Relaxed structures: Ni3Sb

In Ni3Sb, every Sb atom was replaced by Al or Mn. Each began in the structure of Ni3Sb, and the atoms and the lattice relaxed within its symmetry.

Ni3Al (Pm-3m), held on the lattice of Ni3Sb, spin-polarized, relaxed in PBEsol (VASP):
{"group": "Pm-3m", "cell": {"a": 3.681}, "sites": [["Al", "1a", 0, 0, 0], ["Ni", "3c", 0, 0.5, 0.5]]}
